Triclinic Zn4HfSn3O12 from first principles

This crystal was derived from SrHfO3 (Pnma) by replacing Sr by Zn, then replacing 75% of the Hf by Sn in an ordered pattern.

r2SCAN: meta-GGA DFT, gave the structure
HSE06: hybrid DFT, at the r2SCAN geometry
PBEsol: plane-wave DFT, relaxed for itself

Computing times, on virtual CPUs of a shared AMD EPYC server
Method | k-points | One run
r2SCAN | 4×3×4 | 72 s on 1 CPU
PBEsol | 4×3×4 | 54 s on 1 CPU
r2SCAN+D3(BJ) | 4×3×4 | 48 s on 1 CPU
HSE06 | 2×2×2 | 76 s on 1 CPU
One run is the wall time to compute the 20-atom cell from scratch, at fixed geometry with those k-points, plus any analysis of its bands, orbitals and charges, which differs between methods.

Band gap (eV): r2SCAN gives 2.54, HSE06 gives 3.59, PBEsol gives 1.80
Formation energy (eV/atom): r2SCAN gives −1.981, PBEsol gives −1.822
Volume per atom (Å³): r2SCAN gives 11.07, PBEsol gives 11.07
Bulk modulus (GPa): PBEsol gives 186
Harmonic-mean electron mass (m_e): r2SCAN gives 0.253, PBEsol gives 0.222

In r2SCAN the gap is direct; the valence edge is mainly O p; the conduction edge is mainly O s, Zn s and Sn s.

At 0 K, r2SCAN finds it unstable, with imaginary vibration at the zone centre (down to 44i cm⁻¹).

data_Zn4HfSn3O12
_symmetry_space_group_name_H-M 'P-1'
_symmetry_Int_Tables_number 2
_cell_length_a 5.298
_cell_length_b 5.344
_cell_length_c 7.818
_cell_angle_alpha 89.7
_cell_angle_beta 89.89
_cell_angle_gamma 89.89
loop_
_atom_site_label
_atom_site_fract_x
_atom_site_fract_y
_atom_site_fract_z
O1 0.372 0.4076 0.2495
O2 0.1245 0.9104 0.2482
O3 0.335 0.1718 0.5681
O4 0.169 0.6693 0.5698
O5 0.8311 0.3265 0.0701
O6 0.3311 0.1744 0.9286
Zn1 0.4909 0.0277 0.2493
Zn2 0.0061 0.5295 0.2482
Sn1 0 0 0
Sn2 0.5 0.5 0
Sn3 0.5 0.5 0.5
Hf1 0 0 0.5